Ti4MoWAl6 (C2/m)

This crystal was modelled from Ti2MoAl3 (Cmmm) by replacing 50% of the Mo by W in an ordered pattern.

How was it computed?
We optimised the atoms and lattice with plane-wave r2SCAN, keeping the symmetry. For comparison we relaxed it with the hybrid HSE06 and PBEsol.

Computing times, on virtual CPUs of a shared AMD EPYC server
Method | k-points | One run
r2SCAN | 6×5×5 | 62 s on 1 CPU
PBEsol | 6×5×5 | 40 s on 1 CPU
r2SCAN+D3(BJ) | 6×5×5 | 98 s on 2 CPUs
HISS | 6×5×5 | 89 s on 4 CPUs
HSE06 | 6×5×5 | 70 s on 4 CPUs
One run is the wall time to compute the 12-atom cell from scratch, at fixed geometry with those k-points, plus any analysis of its bands, orbitals and charges, which differs between methods.

HSE06 tends to make a metal's bands too wide and its moments too large, so a GGA is often nearer to measurement. The density of states is a broadened average over interpolated bands, and can be 20% or more from the value at the Fermi level itself.

Where are the atoms?
data_Ti4MoWAl6
_symmetry_space_group_name_H-M 'C2/m'
_symmetry_Int_Tables_number 12
_cell_length_a 8.103
_cell_length_b 8.408
_cell_length_c 5.859
_cell_angle_alpha 90
_cell_angle_beta 110.2
_cell_angle_gamma 90
loop_
_atom_site_label
_atom_site_fract_x
_atom_site_fract_y
_atom_site_fract_z
Al1 0.25 0.25 0
Al2 0.0821 0.2499 0.3283
Ti1 0.1695 0 0.6778
Ti2 0.3308 0 0.3227
W1 0 0 0
Mo1 0 0.5 0

What does the calculation predict?
Property | Method and value
Formation energy (eV/atom) | r2SCAN gives −0.360, HSE06 gives −0.349, PBEsol gives −0.324
Volume per atom (Å³) | r2SCAN gives 15.61, HSE06 gives 15.57, PBEsol gives 15.38
Bulk modulus (GPa) | HSE06 gives 143, PBEsol gives 141
Density of states within 0.4 eV of E_F (states/eV per atom) | r2SCAN gives 0.58, HSE06 gives 0.48, PBEsol gives 0.61
Shear modulus (GPa) | HSE06 gives 62, PBEsol gives 66
Debye temperature from elasticity (K) | HSE06 gives 444, PBEsol gives 454

It has no band gap in r2SCAN. It has none in HISS or HSE06 either. The force field EAM disagrees on the shear modulus, giving 18 GPa.

What is known of its stability?
At 0 K, r2SCAN finds no imaginary vibration at the zone centre.